Crystal record: HgSbAs (C2/m)

This crystal was modelled from HgSbAs (R3m) by relaxing it anew from a structure of space group C2/m.

Structure relaxed by rev-vdW-DF2 in the program VASP.

Computing times, on virtual CPUs of a shared Intel Xeon server
Method | k-points | One run
rev-vdW-DF2 (VASP) | 12×12×4 | 3.1 min on 2 CPUs
TM (VASP) | 12×12×4 | 3.6 min on 4 CPUs
r2SCAN+D3(BJ) (VASP) | 12×12×4 | 2.7 min on 6 CPUs
HSE06+D3(BJ) (VASP) | 10×10×4 | 58 min on 16 CPUs
One run is the wall time to compute the 6-atom cell from scratch, at fixed geometry with those k-points, plus any analysis of its bands, orbitals and charges, which differs between methods. HSE06+D3(BJ) (VASP) takes its exact exchange from every second k-point along each axis.

A machine-learned potential finds that this structure, once disturbed, distorts and gains at least 18 meV per atom. The density of states is a broadened average over interpolated bands, and can be 20% or more from the value at the Fermi level itself. In rev-vdW-DF2 another structure, of space group P3m1, lies 58 meV/atom lower.

The crystal is monoclinic (C2/m). Its primitive cell in POSCAR format:
HgSbAs
1.0
5.5831 -1.7032 0.0702
5.5831 1.7032 0.0702
-1.3366 0 8.5699
As Sb Hg
2 2 2
Direct
0.3314 0.3314 0.0108
0.6686 0.6686 0.9892
0.3629 0.3629 0.3272
0.6371 0.6371 0.6728
0.0964 0.0964 0.31
0.9036 0.9036 0.69

Method | Formation energy (eV/atom) | Volume per atom (Å³) | Density of states at E_F (states/eV per atom)
rev-vdW-DF2 | 0.105 | 27.22 | 0.34

It has no band gap in rev-vdW-DF2. It has none in HSE06+D3(BJ) either.